Relaxed structures: BiSb3STe5

In BiSb3STe5, every Bi atom was replaced by Sc, Ga or As. Each began in the structure of BiSb3STe5, and the atoms and the lattice relaxed within its symmetry.

BiSb3STe5 (R3m), relaxed in rVV10 (our DFT code):
{"group": "R3m", "cell": {"a": 4.351, "c": 60.121}, "sites": [["Bi", "3a", 0, 0, 0.1983], ["S", "3a", 0, 0, 0.3922], ["Sb", "3a", 0, 0, 0.3036], ["Sb", "3a", 0, 0, 0.7048], ["Sb", "3a", 0, 0, 0.7955], ["Te", "3a", 0, 0, 0.0049], ["Te", "3a", 0, 0, 0.1004], ["Te", "3a", 0, 0, 0.4968], ["Te", "3a", 0, 0, 0.6081], ["Te", "3a", 0, 0, 0.8954]]}

BiSb3STe5 (R3m), relaxed in LDA (VASP):
{"group": "R3m", "cell": {"a": 4.221, "c": 57.867}, "sites": [["Bi", "3a", 0, 0, 0.8015], ["S", "3a", 0, 0, 0.6069], ["Sb", "3a", 0, 0, 0.2049], ["Sb", "3a", 0, 0, 0.295], ["Sb", "3a", 0, 0, 0.6962], ["Te", "3a", 0, 0, 0.1034], ["Te", "3a", 0, 0, 0.3927], ["Te", "3a", 0, 0, 0.5035], ["Te", "3a", 0, 0, 0.9008], ["Te", "3a", 0, 0, 0.995]]}

BiSb3STe5 (R3m), relaxed in SCAN+rVV10 (VASP):
{"group": "R3m", "cell": {"a": 4.255, "c": 59.726}, "sites": [["Bi", "3a", 0, 0, 0.1983], ["S", "3a", 0, 0, 0.3911], ["Sb", "3a", 0, 0, 0.3039], ["Sb", "3a", 0, 0, 0.7038], ["Sb", "3a", 0, 0, 0.7967], ["Te", "3a", 0, 0, 0.0042], ["Te", "3a", 0, 0, 0.1016], ["Te", "3a", 0, 0, 0.4971], ["Te", "3a", 0, 0, 0.6082], ["Te", "3a", 0, 0, 0.8952]]}

BiSb3STe5 (R3m), relaxed in optB88-vdW (SIESTA):
{"group": "R3m", "cell": {"a": 4.338, "c": 59.669}, "sites": [["Bi", "3a", 0, 0, 0.8018], ["S", "3a", 0, 0, 0.6066], ["Sb", "3a", 0, 0, 0.2049], ["Sb", "3a", 0, 0, 0.2949], ["Sb", "3a", 0, 0, 0.6964], ["Te", "3a", 0, 0, 0.1043], ["Te", "3a", 0, 0, 0.3924], ["Te", "3a", 0, 0, 0.5034], ["Te", "3a", 0, 0, 0.9005], ["Te", "3a", 0, 0, 0.9949]]}

ScSb3STe5 (R3m), relaxed in r2SCAN+rVV10 (our DFT code):
{"group": "R3m", "cell": {"a": 4.181, "c": 60.035}, "sites": [["S", "3a", 0, 0, 0.3919], ["Sb", "3a", 0, 0, 0.3027], ["Sb", "3a", 0, 0, 0.7038], ["Sb", "3a", 0, 0, 0.7983], ["Sc", "3a", 0, 0, 0.1975], ["Te", "3a", 0, 0, 0.0044], ["Te", "3a", 0, 0, 0.1035], ["Te", "3a", 0, 0, 0.5009], ["Te", "3a", 0, 0, 0.6072], ["Te", "3a", 0, 0, 0.8898]]}

ScSb3STe5 (R3m), relaxed in rVV10 (our DFT code):
{"group": "R3m", "cell": {"a": 4.265, "c": 59.859}, "sites": [["S", "3a", 0, 0, 0.6064], ["Sb", "3a", 0, 0, 0.2028], ["Sb", "3a", 0, 0, 0.2952], ["Sb", "3a", 0, 0, 0.6981], ["Sc", "3a", 0, 0, 0.8021], ["Te", "3a", 0, 0, 0.1096], ["Te", "3a", 0, 0, 0.394], ["Te", "3a", 0, 0, 0.4985], ["Te", "3a", 0, 0, 0.898], ["Te", "3a", 0, 0, 0.9952]]}

ScSb3STe5 (R3m), relaxed in optB88-vdW (SIESTA):
{"group": "R3m", "cell": {"a": 4.247, "c": 59.585}, "sites": [["S", "3a", 0, 0, 0.6054], ["Sb", "3a", 0, 0, 0.203], ["Sb", "3a", 0, 0, 0.2949], ["Sb", "3a", 0, 0, 0.6981], ["Sc", "3a", 0, 0, 0.8023], ["Te", "3a", 0, 0, 0.1097], ["Te", "3a", 0, 0, 0.3944], ["Te", "3a", 0, 0, 0.4985], ["Te", "3a", 0, 0, 0.8988], ["Te", "3a", 0, 0, 0.9949]]}

GaSb3STe5 (R3m), relaxed in r2SCAN+rVV10 (our DFT code):
{"group": "R3m", "cell": {"a": 4.148, "c": 59.824}, "sites": [["Ga", "3a", 0, 0, 0.8018], ["S", "3a", 0, 0, 0.6081], ["Sb", "3a", 0, 0, 0.1994], ["Sb", "3a", 0, 0, 0.2963], ["Sb", "3a", 0, 0, 0.698], ["Te", "3a", 0, 0, 0.1123], ["Te", "3a", 0, 0, 0.394], ["Te", "3a", 0, 0, 0.4986], ["Te", "3a", 0, 0, 0.8952], ["Te", "3a", 0, 0, 0.9964]]}

GaSb3STe5 (R3m), relaxed in rVV10 (our DFT code):
{"group": "R3m", "cell": {"a": 4.253, "c": 59.338}, "sites": [["Ga", "3a", 0, 0, 0.8009], ["S", "3a", 0, 0, 0.6064], ["Sb", "3a", 0, 0, 0.2006], ["Sb", "3a", 0, 0, 0.2953], ["Sb", "3a", 0, 0, 0.6989], ["Te", "3a", 0, 0, 0.1105], ["Te", "3a", 0, 0, 0.3955], ["Te", "3a", 0, 0, 0.4988], ["Te", "3a", 0, 0, 0.897], ["Te", "3a", 0, 0, 0.9961]]}

GaSb3STe5 (R3m), relaxed in optB88-vdW (SIESTA):
{"group": "R3m", "cell": {"a": 4.245, "c": 58.884}, "sites": [["Ga", "3a", 0, 0, 0.801], ["S", "3a", 0, 0, 0.6053], ["Sb", "3a", 0, 0, 0.201], ["Sb", "3a", 0, 0, 0.2949], ["Sb", "3a", 0, 0, 0.6988], ["Te", "3a", 0, 0, 0.1104], ["Te", "3a", 0, 0, 0.3958], ["Te", "3a", 0, 0, 0.499], ["Te", "3a", 0, 0, 0.8979], ["Te", "3a", 0, 0, 0.9959]]}

AsSb3STe5 (R3m), relaxed in r2SCAN+rVV10 (our DFT code):
{"group": "R3m", "cell": {"a": 4.163, "c": 59.979}, "sites": [["As", "3a", 0, 0, 0.8024], ["S", "3a", 0, 0, 0.6088], ["Sb", "3a", 0, 0, 0.1996], ["Sb", "3a", 0, 0, 0.2966], ["Sb", "3a", 0, 0, 0.6978], ["Te", "3a", 0, 0, 0.1101], ["Te", "3a", 0, 0, 0.3938], ["Te", "3a", 0, 0, 0.4987], ["Te", "3a", 0, 0, 0.8954], ["Te", "3a", 0, 0, 0.9967]]}

AsSb3STe5 (R3m), relaxed in rVV10 (our DFT code):
{"group": "R3m", "cell": {"a": 4.267, "c": 59.535}, "sites": [["As", "3a", 0, 0, 0.8015], ["S", "3a", 0, 0, 0.6072], ["Sb", "3a", 0, 0, 0.2009], ["Sb", "3a", 0, 0, 0.2956], ["Sb", "3a", 0, 0, 0.6986], ["Te", "3a", 0, 0, 0.1087], ["Te", "3a", 0, 0, 0.3952], ["Te", "3a", 0, 0, 0.4987], ["Te", "3a", 0, 0, 0.8972], ["Te", "3a", 0, 0, 0.9964]]}

AsSb3STe5 (R3m), relaxed in LDA (VASP):
{"group": "R3m", "cell": {"a": 4.136, "c": 57.229}, "sites": [["As", "3a", 0, 0, 0.8015], ["S", "3a", 0, 0, 0.6062], ["Sb", "3a", 0, 0, 0.2008], ["Sb", "3a", 0, 0, 0.2953], ["Sb", "3a", 0, 0, 0.6988], ["Te", "3a", 0, 0, 0.108], ["Te", "3a", 0, 0, 0.3964], ["Te", "3a", 0, 0, 0.4985], ["Te", "3a", 0, 0, 0.8981], ["Te", "3a", 0, 0, 0.9963]]}

AsSb3STe5 (R3m), relaxed in SCAN+rVV10 (VASP):
{"group": "R3m", "cell": {"a": 4.165, "c": 59.094}, "sites": [["As", "3a", 0, 0, 0.8021], ["S", "3a", 0, 0, 0.6078], ["Sb", "3a", 0, 0, 0.1995], ["Sb", "3a", 0, 0, 0.2964], ["Sb", "3a", 0, 0, 0.6985], ["Te", "3a", 0, 0, 0.1095], ["Te", "3a", 0, 0, 0.3951], ["Te", "3a", 0, 0, 0.4982], ["Te", "3a", 0, 0, 0.8959], ["Te", "3a", 0, 0, 0.997]]}

AsSb3STe5 (R3m), relaxed in optB88-vdW (SIESTA):
{"group": "R3m", "cell": {"a": 4.258, "c": 59.082}, "sites": [["As", "3a", 0, 0, 0.8016], ["S", "3a", 0, 0, 0.6061], ["Sb", "3a", 0, 0, 0.2013], ["Sb", "3a", 0, 0, 0.2952], ["Sb", "3a", 0, 0, 0.6987], ["Te", "3a", 0, 0, 0.1083], ["Te", "3a", 0, 0, 0.3956], ["Te", "3a", 0, 0, 0.4989], ["Te", "3a", 0, 0, 0.898], ["Te", "3a", 0, 0, 0.9962]]}
